Crystal record: SnSi3GeO9 (C2)

SnSi3GeO9 was derived from SnGe4O9 (C2) by replacing 75% of the Ge by Si in an ordered pattern.

Method
r2SCAN: meta-GGA DFT, gave the structure
HSE06: hybrid DFT, relaxed for itself
PBEsol: plane-wave DFT, relaxed for itself

Computing times, on virtual CPUs of a shared AMD EPYC server
Method | k-points | One run
r2SCAN | 4×4×6 | 60 s on 1 CPU
PBEsol | 4×4×6 | 48 s on 1 CPU
r2SCAN (second run) | 4×4×6 | 48 s on 1 CPU
HSE06 | 3×3×4 | 74 s on 1 CPU
HISS | 3×3×4 | 94 s on 1 CPU
One run is the wall time to compute the 14-atom cell from scratch, at fixed geometry with those k-points, plus any analysis of its bands, orbitals and charges, which differs between methods. Semilocal runs correct the energies, forces and stresses of HSE06 and HISS for a coarse k-mesh, and a single run's time leaves them out.

The HSE06 k-mesh is coarse, which can put its gap about 0.05 eV off.

Structure
data_SnSi3GeO9
_symmetry_space_group_name_H-M 'C2'
_symmetry_Int_Tables_number 5
_cell_length_a 7.165
_cell_length_b 11.302
_cell_length_c 4.433
_cell_angle_alpha 90
_cell_angle_beta 114.44
_cell_angle_gamma 90
loop_
_atom_site_label
_atom_site_fract_x
_atom_site_fract_y
_atom_site_fract_z
O1 0 0.2668 0
O2 0.3825 0.3261 0.1596
O3 0.3795 0.0809 0.1579
O4 0.1822 0.4273 0.4739
O5 0.2712 0.2023 0.5971
Ge1 0 0.6955 0
Si1 0 0.5105 0.5
Si2 0.2117 0.3008 0.3116
Sn1 0 0.9894 0

Properties
Band gap (eV): r2SCAN gives 3.93, HSE06 gives 4.73, PBEsol gives 3.59
Formation energy (eV/atom): r2SCAN gives −2.458, HSE06 gives −2.339, PBEsol gives −2.342
Volume per atom (Å³): r2SCAN gives 11.67, HSE06 gives 11.70, PBEsol gives 11.64
Mean static permittivity: r2SCAN gives 16.1, PBEsol gives 16.2
Bulk modulus (GPa): HSE06 gives 113, PBEsol gives 111

In r2SCAN the gap is nearly direct; the valence edge is mainly O p and Sn s; the conduction edge is mainly Sn p.

Stability
At 0 K, r2SCAN finds no imaginary vibration at the zone centre. Its r2SCAN energy of mixing from SnGe4O9 and SnSi4O9 in the C2 structure is −27 meV/atom.